Computed properties of FeMn4CoPt4 (Amm2)

FeMn4CoPt4 was built from FeCo5Ni4 (Amm2; itself made from Co by substitution) by replacing Ni by Pt, then replacing 80% of the Co by Mn in an ordered pattern.

Method
Structure relaxed by PBEsol in a DFT program. Relaxed separately: the machine-learned potential PET-OMat-S and r2SCAN.

Computing times, on virtual CPUs of a shared AMD EPYC server
Method | k-points | One run
PBEsol | 12×8×12 | 4.8 min on 2 CPUs
r2SCAN | 12×8×12 | 2.6 min on 4 CPUs
PET-OMat-S | n/a | under 1 s on 1 CPU
PBEsol+DMFT (w2dynamics) | 12×8×12 | not given
One run is the wall time to compute the 10-atom cell from scratch, at fixed geometry with those k-points, plus any analysis of its bands, orbitals and charges, which differs between methods. DMFT's k-points and times are for primitive cells, which can have fewer atoms, and one run covers its bands and all the iterations of its loop.

The formation energy's elemental references include antiferromagnetic fcc Mn. The density of states is a broadened average over interpolated bands, and can be 20% or more from the value at the Fermi level itself. Bulk FeMn4CoPt4 was computed with parallel spins. At its relaxed geometry under PBEsol, the lower of two antiparallel starts ends within 15 meV per magnetic atom, so the true order is left open.

Structure
Orthorhombic, Amm2 (No. 38), with a = 4.312 Å, b = 2.838 Å, c = 21.624 Å
Fe 2a (0, 0, 0.7452)
Mn 2b (1/2, 0, 0.4610), 2a (0, 0, 0.3343), 2b (1/2, 0, 0.2474), 2a (0, 0, 0.1525)
Co 2b (1/2, 0, 0.6648)
Pt 2a (0, 0, 0.9335), 2b (1/2, 0, 0.8478), 2a (0, 0, 0.5462), 2b (1/2, 0, 0.0673)

Properties
Property | Method and value
Formation energy (eV/atom) | PBEsol gives −0.017, PET-OMat-S gives −0.115
Spin moment per atom (μB) | PBEsol gives 1.56, r2SCAN gives 2.15
Volume per atom (Å³) | PBEsol gives 13.23, PET-OMat-S gives 14.11
Density of states within 0.4 eV of E_F (states/eV per atom) | PBEsol gives 1.08, r2SCAN gives 0.67

It has no band gap in PBEsol, and the states at the Fermi level are mainly Mn d and Pt d. Dynamical mean-field theory (PBEsol+DMFT in w2dynamics; U = 7.3 eV and J = 0.88 eV on Co d; U = 6.6 eV and J = 0.82 eV on Fe d; U = 6 eV and J = 0.76 eV on Mn d) describes the paramagnet at 600 K. Such results depend on U and J. The paramagnet is a bad metal, in which d electrons of Mn scatter too strongly to form quasiparticles, so it has no mass enhancement. It has unscreened d moments of up to 3.8 μB.

Stability
At 0 K, PET-OMat-S finds it unstable, with imaginary vibration at the zone centre (down to 36i cm⁻¹). Its PBEsol energy of mixing from FeCo5Pt4 and FeMn5Pt4 in the Amm2 structure is +29 meV/atom.